Computed properties of K2AcSbTe4 (P2/m)

The starting structure is a calculated one from the Alexandria database (agm004834261).

How was it computed?
We optimised the atoms and lattice with plane-wave r2SCAN in our DFT code, keeping the symmetry. We then ran the hybrid HSE06 (VASP) on the result. For comparison we relaxed it with PBEsol (our DFT code) and r2SCAN+SOC (our DFT code).

Computing times, on virtual CPUs of a shared AMD EPYC server
Method | k-points | One run
r2SCAN (our DFT code) | 4×6×3 | 2 min on 1 CPU
PBEsol (our DFT code) | 4×6×3 | 67 s on 1 CPU
mBEEF (VASP) | 4×6×3 | not given
r2SCAN+SOC (our DFT code) | 4×6×3 | 2.6 min on 4 CPUs
HSE06 (VASP) | 2×3×2 | not given
DSH (VASP) | 2×3×2 | not given
One run is the wall time to compute the 8-atom cell from scratch, at fixed geometry with those k-points, plus any analysis of its bands, orbitals and charges, which differs between methods. One run of DSH (VASP) leaves out the run for its permittivity.

What does the calculation predict?
Property | r2SCAN | HSE06 | PBEsol | r2SCAN+SOC
Band gap (eV) | 1.37 | 1.61 | 1.16 | 1.21
Formation energy (eV/atom) | −1.171 | n/a | −0.954 | −1.162
Volume per atom (Å³) | 39.05 | n/a | 37.58 | 39.04
Bulk modulus (GPa) | n/a | n/a | 26 | n/a
Harmonic-mean hole mass (m_e) | 0.67 | n/a | n/a | n/a
Mean electronic permittivity | 7.64 | n/a | 8.66 | n/a

In r2SCAN the gap is indirect; the valence edge is mainly Te p. BLYP in the program VASP disagrees on the volume per atom, giving 42.35 Å³.

What is known of its stability?
At 0 K, r2SCAN finds it unstable, with imaginary vibration at the zone centre (down to 37i cm⁻¹), though PBEsol finds no imaginary vibration at the zone centre.

Where are the atoms?
Monoclinic, P2/m (No. 10), with a = 8.129 Å, b = 4.681 Å, c = 8.644 Å, β = 108.2°
K 1a (0, 0, 0), 1e (1/2, 1/2, 0)
Sb 1g (1/2, 0, 1/2)
Te 2m (0.257, 0, 0.720), 2n (0.279, 1/2, 0.289)
Ac 1f (0, 1/2, 1/2)

K has 6 Te at 3.50 to 3.66 Å; Ac has 6 Te at 3.32 to 3.33 Å; Sb has 6 Te at 3.14 to 3.16 Å.